Relaxed structures: SrMnS3

In SrMnS3, every Sr atom was replaced by Ca, Ba or Pb. Each began in the structure of SrMnS3, and the atoms and the lattice relaxed within its symmetry.

CaMnS3 (P63mc), held on the lattice of SrMnS3, spin-polarized, relaxed in PBE (VASP):
{"group": "P6_3mc", "cell": {"a": 6.529, "c": 5.67}, "sites": [["Ca", "2b", "1/3", "2/3", 0.3063], ["Mn", "2a", 0, 0, 0.4523], ["S", "6c", 0.1638, 0.3275, 0.6959]]}
